Ni3GeS2 (P63/mmc)

Ni3GeS2 was derived from Ni3GeTe2 (P63/mmc) by replacing Te by S.

The geometry is from r2SCAN+D3(BJ) (VASP, 500 eV cutoff) under symmetry constraints. Values from rev-vdW-DF2 (VASP) and BEEF-vdW (VASP) follow a separate relaxation.

Computing times, on virtual CPUs of a shared Intel Xeon server
Method | k-points | One run
r2SCAN+D3(BJ) (VASP) | 10×10×2 | not given
rev-vdW-DF2 (VASP) | 10×10×2 | not given
BEEF-vdW (VASP) | 10×10×2 | not given
PBEsol+DMFT (w2dynamics) | 10×10×2 | 18 min on 8 CPUs
One run is the wall time to compute the 12-atom cell from scratch, at fixed geometry with those k-points, plus any analysis of its bands, orbitals and charges, which differs between methods. DMFT's k-points and times are for primitive cells, which can have fewer atoms, and one run covers its bands and all the iterations of its loop.

A machine-learned potential finds that this structure, once disturbed, distorts and gains at least 5 meV per atom. The properties listed below are for a state with no moment on Ni. The formation energy's elemental references include the S8 molecule. BEEF-vdW is a GGA with nonlocal correlation for dispersion forces, fitted with surface chemistry in mind. The density of states is a broadened average over interpolated bands, and can be 20% or more from the value at the Fermi level itself.

The crystal is hexagonal (P63/mmc). Its primitive cell in POSCAR format:
Ni3GeS2
1.0
3.7859 0 0
-1.8929 3.2787 0
0 0 14.2765
Ni Ge S
6 2 4
Direct
0.3333 0.6667 0.25
0.6667 0.3333 0.75
0 0 0.1459
0 0 0.8541
0 0 0.6459
0 0 0.3541
0.3333 0.6667 0.75
0.6667 0.3333 0.25
0.3333 0.6667 0.0932
0.6667 0.3333 0.9068
0.6667 0.3333 0.5932
0.3333 0.6667 0.4068

Method | Formation energy (eV/atom) | Volume per atom (Å³) | Density of states within 0.4 eV of E_F (states/eV per atom)
r2SCAN+D3(BJ) | −0.237 | 14.77 | 0.72
rev-vdW-DF2 | −0.246 | 15.05 | 0.83
BEEF-vdW | −0.177 | 16.45 | 0.89

It has no band gap in r2SCAN+D3(BJ), and the states at the Fermi level are mainly Ni d. Dynamical mean-field theory (PBEsol+DMFT in w2dynamics; U = 8.5 eV and J = 0.93 eV on Ni d; a static U of 3 eV on S p) describes the paramagnet at 600 K. Such results depend on U and J, and some true Mott insulators stay metals. The paramagnet is a Fermi liquid. It has a mass enhancement of 1.5 and no large unscreened d moment.